Monoclinic HfTa2N3 from first principles

HfTa2N3 was built from HfNb2N3 (P2/m; itself made from NbN by substitution) by replacing Nb by Ta.

We optimised the atoms and lattice with plane-wave r2SCAN in VASP, keeping the symmetry. For comparison we relaxed it with PBE (VASP) and the machine-learned potential PET-OMat-S.

Computing times, on virtual CPUs of a shared server
Method | k-points | One run
r2SCAN (VASP) | 6×10×4 | not given
r2SCAN (GPAW) | 6×10×4 | 15 min on 8 CPUs
PBE (VASP) | 6×10×4 | not given
SCAN (VASP) | 6×10×4 | not given
PET-OMat-S | n/a | under 1 s on 1 CPU
One run is the wall time to compute the 12-atom cell from scratch, at fixed geometry with those k-points, plus any analysis of its bands, orbitals and charges, which differs between methods.

A machine-learned potential finds that this structure, once disturbed, distorts and gains at least 45 meV per atom. The density of states is a broadened average over interpolated bands, and can be 20% or more from the value at the Fermi level itself.

The crystal is monoclinic (P2/m). Its primitive cell in POSCAR format:
HfTa2N3
1.0
5.4679 0 0.0111
0 3.133 0
0.0157 0 7.6568
N Ta Hf
6 4 2
Direct
0.8292 0 0.8352
0.1708 0 0.1648
0.5 0 0.5
0.3389 0.5 0.8377
0.6611 0.5 0.1623
0 0.5 0.5
0.5 0 0
0.8309 0 0.3245
0.1691 0 0.6755
0 0.5 0
0.3299 0.5 0.3357
0.6701 0.5 0.6643

Formation energy (eV/atom): r2SCAN gives −1.319, PBE gives −1.156, PET-OMat-S gives −1.206
Volume per atom (Å³): r2SCAN gives 10.93, PBE gives 11.06, PET-OMat-S gives 11.07
Bulk modulus (GPa): PET-OMat-S gives 283
Density of states within 0.4 eV of E_F (states/eV per atom): r2SCAN gives 0.34, PBE gives 0.37

It has no band gap in r2SCAN, and the states at the Fermi level are mainly Ta d.

At 0 K, PET-OMat-S finds it unstable, with imaginary vibration at the zone centre (down to 159i cm⁻¹).